Crystal record: Mo3CoBC2 (Cmcm)

The starting structure is that of Mo3CoB3 (Cmcm), with the B on one of its sites replaced by C.

VASP relaxed the atoms and the lattice in PBE, with PBE PAW potentials (B, C, Co, Mo_pv), a 520 eV cutoff, Gaussian smearing of 0.1 eV and 9×9×3 k-points along the computed cell's own vectors. The spins are collinear and spin–orbit coupling is left out, so no moment has an orbital part. An atom's moment is the part within a sphere round it, so the atoms' moments needn't add up to the cell's.

Computing times, on virtual CPUs of a shared server
Method | k-points | Work | Runs | Total CPU time
PBE (VASP) | 9×9×3 | 1 cell of 14 atoms, relaxed | 7 | 7.7 h
A total includes any relaxation, mostly from another method's geometry, and further runs for band edges, spin states, other properties or references, whose cells and meshes can differ.

The PBE formation energy is against the pure elements, each relaxed by the same method, and has no fitted corrections. In a test on known compounds, such values lay typically 0.05 eV per atom from measured enthalpies, and over 0.18 in one case of ten.

Net spin moment of the 14-atom cell: PBE gives 0.00 μB
Formation energy: PBE gives 0.048 eV/atom
Volume: PBE gives 10.01 Å³ per atom

In PBE the state given has no atom with a moment of 0.1 μB or more, and no gap or one of under 0.1 eV. Its spins started with sizes of 2.5 μB on Co. The crystal was first relaxed from a start with parallel spins, and two other patterns of signs were then tried at that geometry. Both ended with much the same moments as the first. An order that wasn't tried may lie lower. The relaxation kept the symmetry of the atoms and their starting spins. Any distortions of under 0.02 Å were then averaged out.

As the formation energy is positive, the crystal is unstable against its elements in this method.

The crystal is orthorhombic (Cmcm). Its 14-atom cell in JSON:
{"lattice_angstrom": [[1.5407, -4.2373, 0.0], [1.5407, 4.2373, 0.0], [0.0, 0.0, 10.7299]], "species": ["B", "B", "C", "C", "C", "C", "Co", "Co", "Mo", "Mo", "Mo", "Mo", "Mo", "Mo"], "fractional": [[0.1943, 0.8057, 0.25], [0.8057, 0.1943, 0.75], [0.0831, 0.9169, 0.3885], [0.9169, 0.0831, 0.6115], [0.0831, 0.9169, 0.1115], [0.9169, 0.0831, 0.8885], [0.5, 0.5, 0.5], [0.5, 0.5, 0.0], [0.7756, 0.2244, 0.3934], [0.2244, 0.7756, 0.6066], [0.7756, 0.2244, 0.1066], [0.2244, 0.7756, 0.8934], [0.4906, 0.5094, 0.25], [0.5094, 0.4906, 0.75]]}

Spin moments in μB, in the same order of atoms:
PBE: 0.00 0.00 0.00 0.00 0.00 0.00 0.00 0.00 0.00 0.00 0.00 0.00 0.00 0.00